Hf3CoGa3 (C2/m)

The starting structure is a calculated one from the Alexandria database (agm005942352).

Method
We optimised the atoms and lattice with plane-wave r2SCAN in our DFT code, keeping the symmetry. We then ran the hybrid HSE06 (our DFT code) on the result. For comparison we relaxed it with PBEsol (our DFT code) and the machine-learned potential PET-OMat-S.

Computing times, on virtual CPUs of a shared AMD EPYC server
Method | k-points | One run
r2SCAN (our DFT code) | 9×9×3 | 2.1 min on 2 CPUs
r2SCAN (VASP) | 9×9×3 | not given
PBEsol (our DFT code) | 9×9×3 | 87 s on 2 CPUs
r2SCAN+rVV10 (our DFT code) | 9×9×3 | 86 s on 2 CPUs
HSE06 (our DFT code) | 9×9×3 | 2.8 min on 16 CPUs
PET-OMat-S | n/a | under 1 s on 1 CPU
One run is the wall time to compute the 14-atom cell from scratch, at fixed geometry with those k-points, plus any analysis of its bands, orbitals and charges, which differs between methods.

The properties listed below are for a state with no moment on Co. HSE06 tends to make a metal's bands too wide and its moments too large, so a GGA is often nearer to measurement. The density of states is a broadened average over interpolated bands, and can be 20% or more from the value at the Fermi level itself.

Structure
The crystal is monoclinic, C2/m (No. 12), with a = 9.882 Å, b = 3.917 Å, c = 13.120 Å, β = 109.1°. Its sites are Co 4i (0.259, 0, 0.6163); Ga 4i (0.357, 0, 0.4636), 4i (0.617, 0, 0.0767), 4i (0.520, 0, 0.2308); Hf 4i (0.019, 0, 0.3773), 4i (0.893, 0, 0.0748), 4i (0.237, 0, 0.2367).

Properties
Property | r2SCAN | HSE06 | PBEsol | PET-OMat-S
Formation energy (eV/atom) | −0.521 | n/a | −0.538 | −0.492
Volume per atom (Å³) | 17.14 | n/a | 16.84 | 17.49
Bulk modulus (GPa) | n/a | n/a | 142 | 127
Density of states within 0.4 eV of E_F (states/eV per atom) | 0.62 | 0.47 | 0.68 | n/a
Shear modulus (GPa) | n/a | n/a | 63 | 59
Debye temperature from elasticity (K) | n/a | n/a | 307 | 298
Highest phonon at Γ (cm⁻¹) | n/a | n/a | 288 | 267

It has no band gap in r2SCAN, and the states at the Fermi level are mainly Hf d and Co d. It has none in HSE06 either.

Stability
At 0 K, PBEsol finds no imaginary vibration at the zone centre.